Sb2Sc2SeS3Te2 (Cm)

This crystal was built from SbGaSe2Te (Cm; itself made from Sb2Se2Te by substitution) by replacing Ga by Sc, then replacing 75% of the Se by S in an ordered pattern.

The geometry is from r2SCAN+D3(BJ) (our DFT code, 500 eV cutoff) under symmetry constraints. Values from the hybrid HSE06+D3(BJ) (our DFT code) and rVV10 (our DFT code) follow a separate relaxation.

Computing times, on virtual CPUs of a shared AMD EPYC server
Method | k-points | One run
r2SCAN+D3(BJ) (our DFT code) | 6×4×6 | 2.4 min on 1 CPU
rVV10 (our DFT code) | 6×4×6 | 92 s on 1 CPU
PBE0 (VASP) | 4×2×4 | not given
HSE06+D3(BJ) (our DFT code) | 4×2×4 | 79 s on 2 CPUs
One run is the wall time to compute the 10-atom cell from scratch, at fixed geometry with those k-points, plus any analysis of its bands, orbitals and charges, which differs between methods. Semilocal runs correct the energies, forces and stresses of HSE06+D3(BJ) (our DFT code) for a coarse k-mesh, and a single run's time leaves them out.

Spin-orbit coupling is left out of the properties listed below, though the crystal holds Sb and Te. The formation energy's elemental references include the S8 molecule. HSE06+D3(BJ) (our DFT code): In tests on layered crystals, this functional made a layer's own lattice about 1% too small, and put the layers about 3% too close. The HSE06+D3(BJ) k-mesh is coarse, which can put its gap about 0.05 eV off.

Property | r2SCAN+D3(BJ) | HSE06+D3(BJ) | rVV10
Band gap (eV) | 0.85 | 1.00 | 0.57
Formation energy (eV/atom) | −1.096 | −1.114 | −0.974
Volume per atom (Å³) | 26.35 | 24.77 | 27.09
Harmonic-mean electron mass (m_e) | 0.807 | 0.672 | 0.769

In r2SCAN+D3(BJ) the conduction edge is mainly Sc d and Sb p. PBE0 typically makes a semiconductor's gap 0.5 eV too wide. The hybrid PBE0 in the program VASP disagrees on the band gap, giving 1.79 eV.

At 0 K, r2SCAN+D3(BJ) finds no imaginary vibration at the zone centre. Its r2SCAN+D3(BJ) energy of mixing from SbScSe2Te and SbScS2Te in the Cm structure is +19 meV/atom.

The crystal is monoclinic, Cm (No. 8), with a = 19.207 Å, b = 3.892 Å, c = 7.081 Å, β = 95.5°. Its sites are Sc 2a (0.9159, 0, 0.291), 2a (0.5820, 0, 0.199); S 2a (0.0074, 0, 0.045), 2a (0.3484, 0, 0.109), 2a (0.8476, 0, 0.616); Se 2a (0.4968, 0, 0.469); Sb 2a (0.4103, 0, 0.805), 2a (0.1089, 0, 0.701); Te 2a (0.1814, 0, 0.379), 2a (0.6888, 0, 0.915).